Relaxed structures: Pb2Ge2Se3Te3

In Pb2Ge2Se3Te3, every Pb atom was replaced by Sn or Ba. Each began in the structure of Pb2Ge2Se3Te3, and the atoms and the lattice relaxed within its symmetry.

Sn2Ge2Se3Te3 (Cm), held on the lattice of Pb2Ge2Se3Te3, relaxed in LDA:
{"group": "Cm", "cell": {"a": 18.798, "b": 4.056, "c": 7.094, "beta": 103.38}, "sites": [["Ge", "2a", 0.1098, 0, 0.7041], ["Ge", "2a", 0.401, 0, 0.799], ["Se", "2a", 0.0015, 0, 0.0018], ["Se", "2a", 0.1775, 0.5, 0.9112], ["Se", "2a", 0.1779, 0, 0.425], ["Sn", "2a", 0.0943, 0.5, 0.2016], ["Sn", "2a", 0.4048, 0.5, 0.2868], ["Te", "2a", 0.0035, 0.5, 0.518], ["Te", "2a", 0.3115, 0, 0.0621], ["Te", "2a", 0.3181, 0.5, 0.5903]]}
